Relaxed structures: InGa5As5Sb

One point defect at a time was put into InGa5As5Sb: Ga vacancy (site 5 of 5); As interstitial. The perfect cell has 24 atoms. Its lattice was held, and the atoms relaxed.

InGa5As5Sb (Pm), relaxed in PBEsol (GPAW):
{"group": "Pm", "cell": {"a": 7.144, "b": 4.119, "c": 10.096, "beta": 90.02}, "sites": [["As", "1a", 0.3369, 0, 0.9299], ["As", "1a", 0.6761, 0, 0.5809], ["As", "1b", 0.1561, 0.5, 0.5797], ["As", "1b", 0.502, 0.5, 0.2544], ["As", "1b", 0.8301, 0.5, 0.9092], ["Ga", "1a", 0.6569, 0, 0.3377], ["Ga", "1a", 0.9976, 0, 0.9865], ["Ga", "1b", 0.1773, 0.5, 0.336], ["Ga", "1b", 0.503, 0.5, 0.0065], ["Ga", "1b", 0.8315, 0.5, 0.6624], ["In", "1a", 0.3354, 0, 0.6715], ["Sb", "1a", 0.9972, 0, 0.2454]]}

A neutral Ga vacancy (site 5 of 5) in InGa5As5Sb (Pm), 24-atom cell, relaxed in r2SCAN (VASP):
23
Lattice="0 8.2363 0 -7.1318 4.1181 -0.0059 0.0083 -4.1181 10.0788" pbc="T T T"
Ga -0.004 4.156 0.052
Ga -0.004 8.199 0.052
As -4.737 4.117 0.717
As -4.737 8.237 0.717
As -1.153 2.059 0.849
As -1.217 6.177 0.905
Ga -1.181 2.059 3.391
In -4.831 4.204 3.379
Ga -1.23 6.177 3.423
In -4.831 8.151 3.379
As -2.344 0.007 4.217
As -6.048 2.059 4.249
As -2.344 4.111 4.217
As -6.14 6.177 4.511
Ga -2.404 -0.013 6.699
Ga -5.904 2.059 6.715
Ga -2.404 4.132 6.699
As -3.543 2.059 7.493
Sb -6.981 4.429 7.453
As -3.56 6.177 7.526
Sb -6.981 7.925 7.453
Ga -3.504 -2.059 10.012
Ga -3.552 2.059 9.999

A neutral Ga vacancy (site 5 of 5) in InGa5As5Sb (Pm), 24-atom cell, relaxed in PBEsol (GPAW):
23
Lattice="0 8.238 0 -7.1438 4.119 -0.0012 0.0017 -4.119 10.0955" pbc="T T T"
Ga -7.141 8.278 0.023
Ga -7.141 12.317 0.023
As -4.747 4.121 0.74
As -4.747 8.236 0.74
As -1.148 2.06 0.831
As -1.215 6.179 0.893
Ga -1.176 2.06 3.392
In -4.852 4.22 3.4
Ga -1.238 6.179 3.424
In -4.852 8.137 3.4
As -2.361 0.01 4.226
As -2.361 4.109 4.226
As -6.054 2.06 4.261
As -6.155 6.179 4.601
Ga -2.4 -0.03 6.726
Ga -5.926 2.06 6.745
Ga -2.4 4.149 6.726
Sb -6.965 4.472 7.437
Sb -6.965 7.885 7.437
As -3.544 2.06 7.507
As -3.651 6.179 7.526
Ga -3.522 -2.06 10.033
Ga -3.561 2.06 10.018

A neutral As interstitial in InGa5As5Sb (Pm), 24-atom cell, relaxed in r2SCAN (VASP):
25
Lattice="0 8.2363 0 -7.1318 4.1181 -0.0059 0.0083 -4.1181 10.0788" pbc="T T T"
Ga -0.054 0.117 0.092
Ga -7.05 8.159 0.111
As -4.806 4.265 0.603
As -4.626 8.274 0.694
As -1.238 2.073 0.938
As -2.037 5.147 1.14
As -7.113 10.468 1.372
In -4.66 4.184 3.242
In -4.628 8.26 3.325
Ga -1.125 2.127 3.437
Ga -0.921 6.245 3.682
As -2.182 0.044 4.242
As -2.222 4.204 4.242
As -5.947 6.221 4.233
As -5.756 2.108 4.434
Ga -2.365 0.039 6.678
Ga -2.397 4.197 6.659
Ga -5.787 6.255 6.679
Ga -5.749 2.116 6.821
As -3.435 2.124 7.454
As -3.489 6.244 7.517
Sb -7.065 4.201 7.609
Sb -7.109 8.288 7.59
Ga -3.571 2.14 9.837
Ga -3.579 -1.93 10.003

A neutral As interstitial in InGa5As5Sb (Pm), 24-atom cell, relaxed in PBEsol (GPAW):
25
Lattice="0 8.238 0 -7.1438 4.119 -0.0012 0.0017 -4.119 10.0955" pbc="T T T"
Ga -0.044 0.108 0.074
Ga -7.051 8.146 0.09
As -4.767 4.317 0.618
As -4.625 8.31 0.703
As -1.239 2.079 0.936
As -1.958 5.17 1.262
As -6.913 10.45 1.359
In -4.705 4.165 3.244
In -4.685 8.277 3.326
Ga -1.14 2.12 3.44
Ga -1.044 6.21 3.615
As -2.237 0.044 4.22
As -5.962 6.216 4.233
As -2.286 4.158 4.276
As -5.855 2.111 4.405
Ga -2.382 0.017 6.672
Ga -2.418 4.177 6.702
Ga -5.806 6.258 6.69
Ga -5.781 2.124 6.829
As -3.449 2.097 7.493
As -3.506 6.235 7.545
Sb -7.099 4.207 7.61
Sb -7.127 8.292 7.595
Ga -3.49 2.194 9.909
Ga -3.581 -1.891 10.037
